Relaxed structures: ZrSnS2Se2

In a sheet of ZrSnS2Se2, every Zr atom was replaced by Ti or Ge. Each began in the structure of ZrSnS2Se2, and the atoms and the in-plane lattice relaxed within its symmetry.

A sheet of ZrSnS2Se2, relaxed in PBE (CP2K):
6
Lattice="3.7408 0 0 0 6.5906 0 0 0 16.2748" pbc="T T F"
Se 0 4.348 6.484
S 1.87 1.14 6.69
Sn 0 0 8.137
Zr 1.87 3.295 8.137
S 1.87 5.451 9.585
Se 0 2.243 9.791

A sheet of TiSnS2Se2, relaxed in PBE (CP2K):
6
Lattice="3.6068 0 0 0 6.4479 0 0 0 16.2179" pbc="T T F"
Se 0 4.204 6.508
S 1.803 1.236 6.685
Sn 0 0 8.109
Ti 1.803 3.224 8.109
S 1.803 5.212 9.533
Se 0 2.243 9.71

A sheet of GeSnS2Se2, relaxed in PBE (CP2K):
6
Lattice="3.6921 0 0 0 6.3788 0 0 0 16.1711" pbc="T T F"
Se 0 4.159 6.514
S 1.846 1.174 6.656
Sn 0 0 8.086
Ge 1.846 3.189 8.086
S 1.846 5.205 9.515
Se 0 2.219 9.657

A sheet of GeSnS2Se2, held on the lattice of ZrSnS2Se2, relaxed in PBEsol (VASP):
6
Lattice="3.6534 0 0 0 6.5075 0 0 0 16.2748" pbc="T T F"
Se 0 4.233 6.61
S 1.827 1.19 6.754
Sn 0 0 8.137
Ge 1.827 3.254 8.137
S 1.827 5.317 9.521
Se 0 2.275 9.665

A sheet of GeSnS2Se2, held on the lattice of ZrSnS2Se2, relaxed in PBE (CP2K):
6
Lattice="3.7346 0 0 0 6.5996 0 0 0 16.2748" pbc="T T F"
Se 0 4.297 6.587
S 1.867 1.206 6.733
Sn 0 0 8.137
Ge 1.867 3.3 8.137
S 1.867 5.393 9.542
Se 0 2.302 9.688
